Relaxed structures: InAl2N3

A uniaxial stress strained InAl2N3 along [0001]. Positive strain is tensile. Indices refer to the conventional cell of the ordered crystal (P3m1). The atoms and the rest of the lattice relaxed, so that the only stress is the imposed one.

InAl2N3 (P3m1), relaxed in r2SCAN (VASP):
{"group": "P3m1", "cell": {"a": 3.227, "c": 8.024}, "sites": [["Al", "1b", "1/3", "2/3", 0.3467], ["Al", "1c", "2/3", "1/3", 0.6565], ["In", "1a", 0, 0, 0.0031], ["N", "1a", 0, 0, 0.2747], ["N", "1b", "1/3", "2/3", 0.5816], ["N", "1c", "2/3", "1/3", 0.8874]]}

InAl2N3 (P3m1), relaxed in WC (Quantum ESPRESSO):
{"group": "P3m1", "cell": {"a": 3.231, "c": 8.022}, "sites": [["Al", "1b", "1/3", "2/3", 0.3457], ["Al", "1c", "2/3", "1/3", 0.6566], ["In", "1a", 0, 0, 0.0033], ["N", "1a", 0, 0, 0.2738], ["N", "1b", "1/3", "2/3", 0.5819], ["N", "1c", "2/3", "1/3", 0.8887]]}

InAl2N3 (P3m1), relaxed in r2SCAN-L (VASP):
{"group": "P3m1", "cell": {"a": 3.226, "c": 8.037}, "sites": [["Al", "1b", "1/3", "2/3", 0.347], ["Al", "1c", "2/3", "1/3", 0.6561], ["In", "1a", 0, 0, 0.0033], ["N", "1a", 0, 0, 0.2756], ["N", "1b", "1/3", "2/3", 0.5816], ["N", "1c", "2/3", "1/3", 0.8864]]}

InAl2N3 (P3m1), -2% uniaxial strain along [0001], relaxed in r2SCAN (VASP):
{"group": "P3m1", "cell": {"a": 3.241, "c": 7.864}, "sites": [["Al", "1b", "1/3", "2/3", 0.3455], ["Al", "1c", "2/3", "1/3", 0.6554], ["In", "1a", 0, 0, 0.0017], ["N", "1a", 0, 0, 0.2757], ["N", "1b", "1/3", "2/3", 0.5829], ["N", "1c", "2/3", "1/3", 0.8888]]}

InAl2N3 (P3m1), -2% uniaxial strain along [0001], relaxed in PBEsol (VASP):
{"group": "P3m1", "cell": {"a": 3.244, "c": 7.857}, "sites": [["Al", "1b", "1/3", "2/3", 0.3447], ["Al", "1c", "2/3", "1/3", 0.6552], ["In", "1a", 0, 0, 0.0018], ["N", "1a", 0, 0, 0.2754], ["N", "1b", "1/3", "2/3", 0.5832], ["N", "1c", "2/3", "1/3", 0.8898]]}

InAl2N3 (P3m1), -2% uniaxial strain along [0001], relaxed in WC (Quantum ESPRESSO):
{"group": "P3m1", "cell": {"a": 3.246, "c": 7.862}, "sites": [["Al", "1b", "1/3", "2/3", 0.3445], ["Al", "1c", "2/3", "1/3", 0.6553], ["In", "1a", 0, 0, 0.0017], ["N", "1a", 0, 0, 0.275], ["N", "1b", "1/3", "2/3", 0.5832], ["N", "1c", "2/3", "1/3", 0.8901]]}

InAl2N3 (P3m1), -2% uniaxial strain along [0001], relaxed in r2SCAN-L (VASP):
{"group": "P3m1", "cell": {"a": 3.241, "c": 7.876}, "sites": [["Al", "1b", "1/3", "2/3", 0.3458], ["Al", "1c", "2/3", "1/3", 0.6549], ["In", "1a", 0, 0, 0.002], ["N", "1a", 0, 0, 0.2766], ["N", "1b", "1/3", "2/3", 0.5829], ["N", "1c", "2/3", "1/3", 0.8878]]}

InAl2N3 (P3m1), -1% uniaxial strain along [0001], relaxed in r2SCAN (VASP):
{"group": "P3m1", "cell": {"a": 3.234, "c": 7.944}, "sites": [["Al", "1b", "1/3", "2/3", 0.3461], ["Al", "1c", "2/3", "1/3", 0.656], ["In", "1a", 0, 0, 0.0025], ["N", "1a", 0, 0, 0.2752], ["N", "1b", "1/3", "2/3", 0.5822], ["N", "1c", "2/3", "1/3", 0.8881]]}

InAl2N3 (P3m1), -1% uniaxial strain along [0001], relaxed in PBEsol (VASP):
{"group": "P3m1", "cell": {"a": 3.236, "c": 7.937}, "sites": [["Al", "1b", "1/3", "2/3", 0.3453], ["Al", "1c", "2/3", "1/3", 0.6558], ["In", "1a", 0, 0, 0.0026], ["N", "1a", 0, 0, 0.2747], ["N", "1b", "1/3", "2/3", 0.5825], ["N", "1c", "2/3", "1/3", 0.889]]}

InAl2N3 (P3m1), -1% uniaxial strain along [0001], relaxed in WC (Quantum ESPRESSO):
{"group": "P3m1", "cell": {"a": 3.238, "c": 7.942}, "sites": [["Al", "1b", "1/3", "2/3", 0.3452], ["Al", "1c", "2/3", "1/3", 0.656], ["In", "1a", 0, 0, 0.0025], ["N", "1a", 0, 0, 0.2744], ["N", "1b", "1/3", "2/3", 0.5825], ["N", "1c", "2/3", "1/3", 0.8894]]}

InAl2N3 (P3m1), -1% uniaxial strain along [0001], relaxed in r2SCAN-L (VASP):
{"group": "P3m1", "cell": {"a": 3.233, "c": 7.956}, "sites": [["Al", "1b", "1/3", "2/3", 0.3465], ["Al", "1c", "2/3", "1/3", 0.6555], ["In", "1a", 0, 0, 0.0027], ["N", "1a", 0, 0, 0.2761], ["N", "1b", "1/3", "2/3", 0.5822], ["N", "1c", "2/3", "1/3", 0.887]]}

InAl2N3 (P3m1), +1% uniaxial strain along [0001], relaxed in r2SCAN (VASP):
{"group": "P3m1", "cell": {"a": 3.22, "c": 8.104}, "sites": [["Al", "1b", "1/3", "2/3", 0.3472], ["Al", "1c", "2/3", "1/3", 0.657], ["In", "1a", 0, 0, 0.0037], ["N", "1a", 0, 0, 0.2743], ["N", "1b", "1/3", "2/3", 0.5811], ["N", "1c", "2/3", "1/3", 0.8868]]}

InAl2N3 (P3m1), +1% uniaxial strain along [0001], relaxed in PBEsol (VASP):
{"group": "P3m1", "cell": {"a": 3.222, "c": 8.098}, "sites": [["Al", "1b", "1/3", "2/3", 0.3464], ["Al", "1c", "2/3", "1/3", 0.657], ["In", "1a", 0, 0, 0.0039], ["N", "1a", 0, 0, 0.2737], ["N", "1b", "1/3", "2/3", 0.5812], ["N", "1c", "2/3", "1/3", 0.8878]]}

InAl2N3 (P3m1), +1% uniaxial strain along [0001], relaxed in WC (Quantum ESPRESSO):
{"group": "P3m1", "cell": {"a": 3.224, "c": 8.102}, "sites": [["Al", "1b", "1/3", "2/3", 0.3463], ["Al", "1c", "2/3", "1/3", 0.6571], ["In", "1a", 0, 0, 0.0039], ["N", "1a", 0, 0, 0.2734], ["N", "1b", "1/3", "2/3", 0.5813], ["N", "1c", "2/3", "1/3", 0.8881]]}

InAl2N3 (P3m1), +1% uniaxial strain along [0001], relaxed in r2SCAN-L (VASP):
{"group": "P3m1", "cell": {"a": 3.219, "c": 8.117}, "sites": [["Al", "1b", "1/3", "2/3", 0.3475], ["Al", "1c", "2/3", "1/3", 0.6566], ["In", "1a", 0, 0, 0.0039], ["N", "1a", 0, 0, 0.2752], ["N", "1b", "1/3", "2/3", 0.581], ["N", "1c", "2/3", "1/3", 0.8857]]}

InAl2N3 (P3m1), +2% uniaxial strain along [0001], relaxed in r2SCAN (VASP):
{"group": "P3m1", "cell": {"a": 3.215, "c": 8.185}, "sites": [["Al", "1b", "1/3", "2/3", 0.3477], ["Al", "1c", "2/3", "1/3", 0.6575], ["In", "1a", 0, 0, 0.0041], ["N", "1a", 0, 0, 0.2739], ["N", "1b", "1/3", "2/3", 0.5806], ["N", "1c", "2/3", "1/3", 0.8862]]}

InAl2N3 (P3m1), +2% uniaxial strain along [0001], relaxed in PBEsol (VASP):
{"group": "P3m1", "cell": {"a": 3.216, "c": 8.178}, "sites": [["Al", "1b", "1/3", "2/3", 0.3469], ["Al", "1c", "2/3", "1/3", 0.6575], ["In", "1a", 0, 0, 0.0045], ["N", "1a", 0, 0, 0.2732], ["N", "1b", "1/3", "2/3", 0.5807], ["N", "1c", "2/3", "1/3", 0.8872]]}

InAl2N3 (P3m1), +2% uniaxial strain along [0001], relaxed in WC (Quantum ESPRESSO):
{"group": "P3m1", "cell": {"a": 3.218, "c": 8.182}, "sites": [["Al", "1b", "1/3", "2/3", 0.3467], ["Al", "1c", "2/3", "1/3", 0.6576], ["In", "1a", 0, 0, 0.0044], ["N", "1a", 0, 0, 0.273], ["N", "1b", "1/3", "2/3", 0.5808], ["N", "1c", "2/3", "1/3", 0.8875]]}

InAl2N3 (P3m1), +2% uniaxial strain along [0001], relaxed in r2SCAN-L (VASP):
{"group": "P3m1", "cell": {"a": 3.213, "c": 8.197}, "sites": [["Al", "1b", "1/3", "2/3", 0.348], ["Al", "1c", "2/3", "1/3", 0.657], ["In", "1a", 0, 0, 0.0044], ["N", "1a", 0, 0, 0.2749], ["N", "1b", "1/3", "2/3", 0.5805], ["N", "1c", "2/3", "1/3", 0.8851]]}

InAl2N3 (P3m1), +2% uniaxial strain along [0001], other dimensions held, relaxed in r2SCAN (VASP):
{"group": "P3m1", "cell": {"a": 3.227, "c": 8.185}, "sites": [["Al", "1b", "1/3", "2/3", 0.3475], ["Al", "1c", "2/3", "1/3", 0.6574], ["In", "1a", 0, 0, 0.0037], ["N", "1a", 0, 0, 0.274], ["N", "1b", "1/3", "2/3", 0.5808], ["N", "1c", "2/3", "1/3", 0.8865]]}

InAl2N3 (P3m1), +2% uniaxial strain along [0001], other dimensions held, relaxed in PBEsol (VASP):
{"group": "P3m1", "cell": {"a": 3.229, "c": 8.178}, "sites": [["Al", "1b", "1/3", "2/3", 0.3468], ["Al", "1c", "2/3", "1/3", 0.6575], ["In", "1a", 0, 0, 0.004], ["N", "1a", 0, 0, 0.2733], ["N", "1b", "1/3", "2/3", 0.5809], ["N", "1c", "2/3", "1/3", 0.8875]]}

InAl2N3 (P3m1), +2% uniaxial strain along [0001], other dimensions held, relaxed in WC (Quantum ESPRESSO):
{"group": "P3m1", "cell": {"a": 3.231, "c": 8.182}, "sites": [["Al", "1b", "1/3", "2/3", 0.3466], ["Al", "1c", "2/3", "1/3", 0.6576], ["In", "1a", 0, 0, 0.0039], ["N", "1a", 0, 0, 0.2731], ["N", "1b", "1/3", "2/3", 0.581], ["N", "1c", "2/3", "1/3", 0.8879]]}

InAl2N3 (P3m1), +2% uniaxial strain along [0001], other dimensions held, relaxed in r2SCAN-L (VASP):
{"group": "P3m1", "cell": {"a": 3.226, "c": 8.197}, "sites": [["Al", "1b", "1/3", "2/3", 0.3479], ["Al", "1c", "2/3", "1/3", 0.657], ["In", "1a", 0, 0, 0.004], ["N", "1a", 0, 0, 0.275], ["N", "1b", "1/3", "2/3", 0.5807], ["N", "1c", "2/3", "1/3", 0.8855]]}
